Computed properties of MgPb2O3 (P4mm)

This crystal was modelled from MgSn2O3 (P4mm; itself made from SnO by substitution) by replacing Sn by Pb.

How was it computed?
We optimised the atoms and lattice with plane-wave rev-vdW-DF2 in VASP, keeping the symmetry. We then ran the hybrid HSE06@PBE (GPAW) and r2SCAN (VASP) on the result.

Computing times, on virtual CPUs of a shared server
Method | k-points | One run
rev-vdW-DF2 (VASP) | 7×7×2 | not given
r2SCAN (VASP) | 7×7×2 | not given
HSE06@PBE (GPAW) | 4×4×1 | 3.5 min on 4 CPUs
One run is the wall time to compute the 12-atom cell from scratch, at fixed geometry with those k-points, plus any analysis of its bands, orbitals and charges, which differs between methods.

Spin-orbit coupling is left out of the properties listed below, though the crystal holds Pb. In rev-vdW-DF2, the valence edge lies off the points of symmetry and was only roughly located, which at times puts the hole mass 10% or more off.

Where are the atoms?
data_MgPb2O3
_symmetry_space_group_name_H-M 'P4mm'
_symmetry_Int_Tables_number 99
_cell_length_a 4.008
_cell_length_b 4.008
_cell_length_c 13.673
_cell_angle_alpha 90
_cell_angle_beta 90
_cell_angle_gamma 90
loop_
_atom_site_label
_atom_site_fract_x
_atom_site_fract_y
_atom_site_fract_z
O1 0 0.5 0.0136
O2 0 0.5 0.3253
O3 0 0.5 0.6945
Mg1 0 0 0.0382
Mg2 0 0 0.7169
Pb1 0.5 0.5 0.2359
Pb2 0 0 0.4121
Pb3 0.5 0.5 0.6061
Pb4 0.5 0.5 0.9241

Mg has 4 O at 2.03 Å; Pb has 4 O at 2.33 to 2.35 Å.

What does the calculation predict?
Band gap (eV): rev-vdW-DF2 gives 1.88, HSE06@PBE gives 2.66, r2SCAN gives 2.17
Formation energy (eV/atom): rev-vdW-DF2 gives −1.620
Volume per atom (Å³): rev-vdW-DF2 gives 18.30
Harmonic-mean hole mass (m_e): rev-vdW-DF2 gives 1.83

In rev-vdW-DF2 the gap is indirect; the valence edge is mainly O p and Pb s. Local-orbital LDA in the program CP2K has no result, as its relaxation didn't settle in 14 steps.